Relaxed structures: Zr2TiIr2In3

In Zr2TiIr2In3, one Zr atom in 6 was replaced by Nb or Ta. All runs used one cell of 24 atoms, in which the atoms and the lattice relaxed.

Zr2TiIr2In3 (Amm2), relaxed in PBEsol:
{"group": "Amm2", "cell": {"a": 3.167, "b": 12.883, "c": 7.412}, "sites": [["In", "2b", 0.5, 0, 0.0277], ["In", "4e", 0.5, 0.1143, 0.6723], ["Ir", "4e", 0.5, 0.161, 0.2945], ["Ti", "2a", 0, 0, 0.3707], ["Zr", "4d", 0, 0.2096, 0.9997]]}

Zr2TiIr2In3 (Amm2), relaxed in r2SCAN+D3(BJ):
{"group": "Amm2", "cell": {"a": 3.172, "b": 12.926, "c": 7.43}, "sites": [["In", "2b", 0.5, 0, 0.0268], ["In", "4e", 0.5, 0.1138, 0.6727], ["Ir", "4e", 0.5, 0.1607, 0.2945], ["Ti", "2a", 0, 0, 0.37], ["Zr", "4d", 0, 0.21, 0]]}

Zr2TiIr2In3 (Amm2), relaxed in HSE12s:
{"group": "Amm2", "cell": {"a": 3.162, "b": 12.983, "c": 7.446}, "sites": [["In", "2b", 0.5, 0, 0.973], ["In", "4e", 0.5, 0.1142, 0.3271], ["Ir", "4e", 0.5, 0.1606, 0.7051], ["Ti", "2a", 0, 0, 0.6331], ["Zr", "4d", 0, 0.2105, 0.9991]]}

Zr2TiIr2In3 (Amm2), relaxed in HSE06:
{"group": "Amm2", "cell": {"a": 3.163, "b": 12.99, "c": 7.456}, "sites": [["In", "2b", 0.5, 0, 0.0273], ["In", "4e", 0.5, 0.1142, 0.6727], ["Ir", "4e", 0.5, 0.1608, 0.2947], ["Ti", "2a", 0, 0, 0.368], ["Zr", "4d", 0, 0.2103, 0.0006]]}

Nb substituting for Zr in Zr2TiIr2In3 (Amm2), 1 in 6, relaxed in r2SCAN:
24
Lattice="0 -0.0016 -7.4703 0 -6.4909 -3.7365 -9.464 0 0" pbc="T T T"
In -7.904 -5.009 -8.767
In -4.732 -5.012 -8.763
In -1.56 -5.009 -8.767
Zr -6.317 -2.721 -7.472
Zr -3.147 -2.721 -7.472
Zr 0 -2.709 -7.474
Ti -6.319 -6.486 -6.499
Ti -3.145 -6.486 -6.499
Ti 0 -6.479 -6.522
Ir -7.923 -4.393 -5.926
Ir -4.732 -4.406 -5.942
Ir -1.541 -4.393 -5.926
In -7.909 -1.499 -5.015
In -4.732 -1.49 -5.018
In -1.555 -1.499 -5.015
In -7.906 -6.481 -3.943
In -4.732 -6.486 -3.937
In -1.558 -6.481 -3.943
Zr -6.329 -3.778 -3.73
Zr -3.135 -3.778 -3.73
Nb 0 -3.803 -3.712
Ir -7.924 -2.092 -2.215
Ir -4.732 -2.078 -2.199
Ir -1.54 -2.092 -2.215

Nb substituting for Zr in Zr2TiIr2In3 (Amm2), 1 in 6, relaxed in PBEsol:
24
Lattice="0 -0.0028 -7.4395 0 -6.4612 -3.7221 -9.3245 0 0" pbc="T T T"
In -7.786 -4.982 -8.73
In -4.662 -4.985 -8.726
In -1.539 -4.982 -8.73
Zr -6.224 -2.694 -7.434
Zr -3.101 -2.694 -7.434
Zr 0 -2.685 -7.436
Ti -6.226 -6.455 -6.494
Ti -3.099 -6.455 -6.494
Ti 0 -6.45 -6.514
Ir -7.804 -4.38 -5.909
Ir -4.662 -4.388 -5.921
Ir -1.52 -4.38 -5.909
In -7.793 -1.499 -4.99
In -4.662 -1.49 -4.993
In -1.532 -1.499 -4.99
In -7.789 -6.45 -3.93
In -4.662 -6.455 -3.926
In -1.536 -6.45 -3.93
Zr -6.241 -3.775 -3.706
Zr -3.083 -3.775 -3.706
Nb 0 -3.808 -3.684
Ir -7.805 -2.074 -2.201
Ir -4.662 -2.065 -2.19
Ir -1.519 -2.074 -2.201

Nb substituting for Zr in Zr2TiIr2In3 (Amm2), 1 in 6, relaxed in r2SCAN+D3(BJ):
24
Lattice="0 -0.0018 -7.4384 0 -6.4604 -3.7208 -9.4021 0 0" pbc="T T T"
In -7.851 -4.987 -8.73
In -4.701 -4.99 -8.727
In -1.551 -4.987 -8.73
Zr -6.275 -2.702 -7.436
Zr -3.127 -2.702 -7.436
Zr 0 -2.691 -7.439
Ti -6.278 -6.456 -6.482
Ti -3.124 -6.456 -6.482
Ti 0 -6.449 -6.503
Ir -7.87 -4.375 -5.901
Ir -4.701 -4.386 -5.917
Ir -1.532 -4.375 -5.901
In -7.856 -1.489 -4.995
In -4.701 -1.481 -4.997
In -1.546 -1.489 -4.995
In -7.854 -6.451 -3.923
In -4.701 -6.456 -3.918
In -1.548 -6.451 -3.923
Zr -6.287 -3.766 -3.71
Zr -3.115 -3.766 -3.71
Nb 0 -3.79 -3.693
Ir -7.87 -2.081 -2.205
Ir -4.701 -2.067 -2.19
Ir -1.532 -2.081 -2.205

Nb substituting for Zr in Zr2TiIr2In3 (Amm2), 1 in 6, relaxed in HSE06:
24
Lattice="0 -0.0051 -7.4601 0 -6.4838 -3.7345 -9.3979 0 0" pbc="T T T"
In -7.849 -5.003 -8.76
In -4.699 -5.004 -8.755
In -1.548 -5.003 -8.76
Zr -6.273 -2.723 -7.465
Zr -3.125 -2.723 -7.465
Zr 0 -2.712 -7.469
Ti -6.275 -6.481 -6.483
Ti -3.123 -6.481 -6.483
Ti 0 -6.474 -6.504
Ir -7.864 -4.389 -5.923
Ir -4.699 -4.4 -5.937
Ir -1.533 -4.389 -5.923
In -7.853 -1.504 -5.01
In -4.699 -1.494 -5.013
In -1.545 -1.504 -5.01
In -7.851 -6.474 -3.939
In -4.699 -6.479 -3.935
In -1.546 -6.474 -3.939
Zr -6.287 -3.774 -3.728
Zr -3.111 -3.774 -3.728
Nb 0 -3.799 -3.713
Ir -7.865 -2.087 -2.214
Ir -4.699 -2.078 -2.198
Ir -1.533 -2.087 -2.214

Ta substituting for Zr in Zr2TiIr2In3 (Amm2), 1 in 6, relaxed in r2SCAN:
24
Lattice="0 0.0088 -7.4242 0 -6.4488 -3.7044 -9.6003 0 0" pbc="T T T"
In -8.019 -4.966 -8.703
In -4.8 -4.975 -8.703
In -1.581 -4.966 -8.703
Zr -6.406 -2.711 -7.429
Zr -3.194 -2.711 -7.429
Zr 0 -2.685 -7.426
Ti 0 -6.429 -6.467
Ir -4.8 -4.373 -5.898
Ir -8.054 -4.348 -5.857
Ir -1.546 -4.348 -5.857
In -8.01 -1.469 -4.991
In -4.8 -1.478 -4.987
In -1.591 -1.469 -4.991
In -8.019 -6.443 -3.914
In -1.581 -6.443 -3.914
Zr -6.412 -3.743 -3.707
Zr -3.188 -3.743 -3.707
Ta 0 -3.727 -3.712
Ti -6.405 0.004 -2.727
Ti -3.196 0.004 -2.727
Ir -8.054 -2.105 -2.21
Ir -4.8 -2.069 -2.179
Ir -1.546 -2.105 -2.21
In -4.8 0.001 -0.197

Ta substituting for Zr in Zr2TiIr2In3 (Amm2), 1 in 6, relaxed in PBEsol:
24
Lattice="0 0.0084 -7.4218 0 -6.4451 -3.7036 -9.3673 0 0" pbc="T T T"
In -7.822 -4.959 -8.696
In -4.684 -4.968 -8.696
In -1.545 -4.959 -8.696
Zr -6.251 -2.683 -7.412
Zr -3.117 -2.683 -7.412
Zr 0 -2.664 -7.41
Ti -6.251 -6.439 -6.465
Ti -3.116 -6.439 -6.465
Ti 0 -6.428 -6.494
Ir -7.85 -4.355 -5.866
Ir -4.684 -4.373 -5.898
Ir -1.518 -4.355 -5.866
In -7.816 -1.475 -4.983
In -4.684 -1.48 -4.98
In -1.551 -1.475 -4.983
In -7.823 -6.439 -3.916
In -4.684 -6.442 -3.906
In -1.544 -6.439 -3.916
Zr -6.259 -3.765 -3.691
Zr -3.108 -3.765 -3.691
Ta 0 -3.763 -3.69
Ir -7.85 -2.09 -2.206
Ir -4.684 -2.063 -2.182
Ir -1.517 -2.09 -2.206

Ta substituting for Zr in Zr2TiIr2In3 (Amm2), 1 in 6, relaxed in r2SCAN+D3(BJ):
24
Lattice="0 0.0083 -7.4024 0 -6.4278 -3.694 -9.5065 0 0" pbc="T T T"
In -7.94 -4.952 -8.678
In -4.753 -4.961 -8.677
In -1.567 -4.952 -8.678
Zr -6.343 -2.692 -7.402
Zr -3.163 -2.692 -7.402
Zr 0 -2.67 -7.399
Ti 0 -6.41 -6.46
Ti -6.343 -6.423 -6.428
Ti -3.163 -6.423 -6.428
Ir -4.753 -4.359 -5.881
Ir -7.971 -4.337 -5.843
Ir -1.536 -4.337 -5.843
In -7.931 -1.463 -4.976
In -4.753 -1.47 -4.973
In -1.575 -1.463 -4.976
In -7.94 -6.422 -3.899
In -4.753 -6.427 -3.888
In -1.566 -6.422 -3.899
Zr -6.349 -3.74 -3.691
Zr -3.158 -3.74 -3.691
Ta 0 -3.728 -3.695
Ir -7.971 -2.094 -2.203
Ir -4.753 -2.061 -2.174
Ir -1.536 -2.094 -2.203

Ta substituting for Zr in Zr2TiIr2In3 (Amm2), 1 in 6, relaxed in HSE12s:
24
Lattice="0 0.0036 -7.4449 0 -6.4782 -3.7194 -9.3973 0 0" pbc="T T T"
In -7.849 -4.991 -8.732
In -4.699 -4.998 -8.73
In -1.548 -4.991 -8.732
Zr -6.27 -2.718 -7.448
Zr -3.127 -2.718 -7.448
Zr 0 -2.698 -7.448
Ti -6.27 -6.475 -6.455
Ti -3.128 -6.475 -6.455
Ti 0 -6.463 -6.483
Ir -7.872 -4.38 -5.89
Ir -4.699 -4.4 -5.92
Ir -1.525 -4.38 -5.89
In -7.841 -1.486 -5.005
In -4.699 -1.492 -5.002
In -1.557 -1.486 -5.005
In -7.85 -6.472 -3.927
In -4.699 -6.477 -3.916
In -1.547 -6.472 -3.927
Zr -6.279 -3.771 -3.715
Zr -3.118 -3.771 -3.715
Ta 0 -3.759 -3.72
Ir -7.872 -2.097 -2.219
Ir -4.699 -2.071 -2.194
Ir -1.525 -2.097 -2.219

Ta substituting for Zr in Zr2TiIr2In3 (Amm2), 1 in 6, relaxed in HSE06:
24
Lattice="0 0.0045 -7.449 0 -6.4782 -3.7206 -9.4184 0 0" pbc="T T T"
In -7.866 -4.99 -8.735
In -4.709 -4.997 -8.734
In -1.552 -4.99 -8.735
Zr -6.284 -2.716 -7.45
Zr -3.135 -2.716 -7.45
Zr 0 -2.695 -7.45
Ti -6.283 -6.474 -6.465
Ti -3.135 -6.474 -6.465
Ti 0 -6.462 -6.494
Ir -7.891 -4.376 -5.889
Ir -4.709 -4.396 -5.921
Ir -1.527 -4.376 -5.889
In -7.857 -1.484 -5.008
In -4.709 -1.491 -5.004
In -1.561 -1.484 -5.008
In -7.867 -6.473 -3.93
In -1.552 -6.473 -3.93
Zr -6.292 -3.773 -3.715
Zr -3.127 -3.773 -3.715
Ta 0 -3.76 -3.719
Ir -7.89 -2.102 -2.219
Ir -4.709 -2.075 -2.193
Ir -1.528 -2.102 -2.219
In -4.709 0.001 -0.199
